Relaxed structures: Ti3Pt

Hydrostatic pressure was applied to Ti3Pt. The atoms and the lattice relaxed at each pressure.

Ti3Pt (Pm-3n), relaxed in rVV10 (VASP):
{"group": "Pm-3n", "cell": {"a": 5.066}, "sites": [["Pt", "2a", 0, 0, 0], ["Ti", "6c", 0, 0.5, 0.25]]}

Ti3Pt (Pm-3n), relaxed in mBEEF (VASP):
{"group": "Pm-3n", "cell": {"a": 4.998}, "sites": [["Pt", "2a", 0, 0, 0], ["Ti", "6c", 0, 0.5, 0.25]]}

Ti3Pt (Pm-3n), at 1.5 GPa, relaxed in r2SCAN (our DFT code):
{"group": "Pm-3n", "cell": {"a": 5.008}, "sites": [["Pt", "2a", 0, 0, 0], ["Ti", "6c", 0, 0.5, 0.25]]}

Ti3Pt (Pm-3n), at 1.5 GPa, relaxed in PBEsol (our DFT code):
{"group": "Pm-3n", "cell": {"a": 4.967}, "sites": [["Pt", "2a", 0, 0, 0], ["Ti", "6c", 0, 0.5, 0.25]]}

Ti3Pt (Pm-3n), at 1.5 GPa, relaxed in r2SCAN+SOC (our DFT code):
{"group": "Pm-3n", "cell": {"a": 5.004}, "sites": [["Pt", "2a", 0, 0, 0], ["Ti", "6c", 0, 0.5, 0.25]]}

Ti3Pt (Pm-3n), at 1.5 GPa, relaxed in mBEEF (VASP):
{"group": "Pm-3n", "cell": {"a": 4.984}, "sites": [["Pt", "2a", 0, 0, 0], ["Ti", "6c", 0, 0.5, 0.25]]}

Ti3Pt (Pm-3n), at 1.5 GPa, relaxed in HSE06 (our DFT code):
{"group": "Pm-3n", "cell": {"a": 4.998}, "sites": [["Pt", "2a", 0, 0, 0], ["Ti", "6c", 0, 0.5, 0.25]]}

Ti3Pt (Pm-3n), at 1.5 GPa, relaxed in LDA (SIESTA):
{"group": "Pm-3n", "cell": {"a": 4.923}, "sites": [["Pt", "2a", 0, 0, 0], ["Ti", "6c", 0, 0.5, 0.25]]}

Ti3Pt (Pm-3n), at 3 GPa, relaxed in r2SCAN (our DFT code):
{"group": "Pm-3n", "cell": {"a": 4.994}, "sites": [["Pt", "2a", 0, 0, 0], ["Ti", "6c", 0, 0.5, 0.25]]}

Ti3Pt (Pm-3n), at 3 GPa, relaxed in PBEsol (our DFT code):
{"group": "Pm-3n", "cell": {"a": 4.954}, "sites": [["Pt", "2a", 0, 0, 0], ["Ti", "6c", 0, 0.5, 0.25]]}

Ti3Pt (Pm-3n), at 3 GPa, relaxed in r2SCAN+SOC (our DFT code):
{"group": "Pm-3n", "cell": {"a": 4.99}, "sites": [["Pt", "2a", 0, 0, 0], ["Ti", "6c", 0, 0.5, 0.25]]}

Ti3Pt (Pm-3n), at 3 GPa, relaxed in mBEEF (VASP):
{"group": "Pm-3n", "cell": {"a": 4.97}, "sites": [["Pt", "2a", 0, 0, 0], ["Ti", "6c", 0, 0.5, 0.25]]}

Ti3Pt (Pm-3n), at 3 GPa, relaxed in HSE06 (our DFT code):
{"group": "Pm-3n", "cell": {"a": 4.985}, "sites": [["Pt", "2a", 0, 0, 0], ["Ti", "6c", 0, 0.5, 0.25]]}

Ti3Pt (Pm-3n), at 3 GPa, relaxed in LDA (SIESTA):
{"group": "Pm-3n", "cell": {"a": 4.91}, "sites": [["Pt", "2a", 0, 0, 0], ["Ti", "6c", 0, 0.5, 0.25]]}

Ti3Pt (Pm-3n), at 4.5 GPa, relaxed in r2SCAN (our DFT code):
{"group": "Pm-3n", "cell": {"a": 4.98}, "sites": [["Pt", "2a", 0, 0, 0], ["Ti", "6c", 0, 0.5, 0.25]]}

Ti3Pt (Pm-3n), at 4.5 GPa, relaxed in PBEsol (our DFT code):
{"group": "Pm-3n", "cell": {"a": 4.94}, "sites": [["Pt", "2a", 0, 0, 0], ["Ti", "6c", 0, 0.5, 0.25]]}

Ti3Pt (Pm-3n), at 4.5 GPa, relaxed in rVV10 (VASP):
{"group": "Pm-3n", "cell": {"a": 5.02}, "sites": [["Pt", "2a", 0, 0, 0], ["Ti", "6c", 0, 0.5, 0.25]]}

Ti3Pt (Pm-3n), at 4.5 GPa, relaxed in r2SCAN+SOC (our DFT code):
{"group": "Pm-3n", "cell": {"a": 4.976}, "sites": [["Pt", "2a", 0, 0, 0], ["Ti", "6c", 0, 0.5, 0.25]]}

Ti3Pt (Pm-3n), at 4.5 GPa, relaxed in mBEEF (VASP):
{"group": "Pm-3n", "cell": {"a": 4.957}, "sites": [["Pt", "2a", 0, 0, 0], ["Ti", "6c", 0, 0.5, 0.25]]}

Ti3Pt (Pm-3n), at 4.5 GPa, relaxed in HSE06 (our DFT code):
{"group": "Pm-3n", "cell": {"a": 4.971}, "sites": [["Pt", "2a", 0, 0, 0], ["Ti", "6c", 0, 0.5, 0.25]]}

Ti3Pt (Pm-3n), at 4.5 GPa, relaxed in LDA (SIESTA):
{"group": "Pm-3n", "cell": {"a": 4.898}, "sites": [["Pt", "2a", 0, 0, 0], ["Ti", "6c", 0, 0.5, 0.25]]}
